Relaxed structures: AuAg3

A uniaxial stress strained AuAg3 along [001]. Positive strain is tensile. Indices refer to the conventional cell of the ordered crystal (Cmmm). On the cubic axes of the simpler crystal in which Ag and Au aren't told apart, [001] is of the type <110>. The atoms and the rest of the lattice relaxed, so that the only stress is the imposed one.

AuAg3 (Cmmm), relaxed in PBE (VASP):
{"group": "Cmmm", "cell": {"a": 5.879, "b": 8.341, "c": 2.908}, "sites": [["Ag", "2a", 0, 0, 0], ["Ag", "4f", 0.25, 0.25, 0.5], ["Au", "2b", 0, 0.5, 0]]}

AuAg3 (Cmmm), -1.5% uniaxial strain along [001], relaxed in PBE (VASP):
{"group": "Cmmm", "cell": {"a": 5.87, "b": 8.437, "c": 2.864}, "sites": [["Ag", "2a", 0, 0, 0], ["Ag", "4f", 0.25, 0.25, 0.5], ["Au", "2b", 0, 0.5, 0]]}

AuAg3 (Cmmm), +1.5% uniaxial strain along [001], relaxed in PBE (VASP):
{"group": "Cmmm", "cell": {"a": 5.884, "b": 8.251, "c": 2.951}, "sites": [["Ag", "2a", 0, 0, 0], ["Ag", "4f", 0.25, 0.25, 0.5], ["Au", "2b", 0, 0.5, 0]]}

AuAg3 (Cmmm), +3% uniaxial strain along [001], relaxed in PBE (VASP):
{"group": "Cmmm", "cell": {"a": 5.901, "b": 8.121, "c": 2.995}, "sites": [["Ag", "2a", 0, 0, 0], ["Ag", "4f", 0.25, 0.25, 0.5], ["Au", "2b", 0, 0.5, 0]]}

AuAg3 (Cmmm), +3% uniaxial strain along [001], other dimensions held, relaxed in PBE (VASP):
{"group": "Cmmm", "cell": {"a": 5.879, "b": 8.341, "c": 2.995}, "sites": [["Ag", "2a", 0, 0, 0], ["Ag", "4f", 0.25, 0.25, 0.5], ["Au", "2b", 0, 0.5, 0]]}
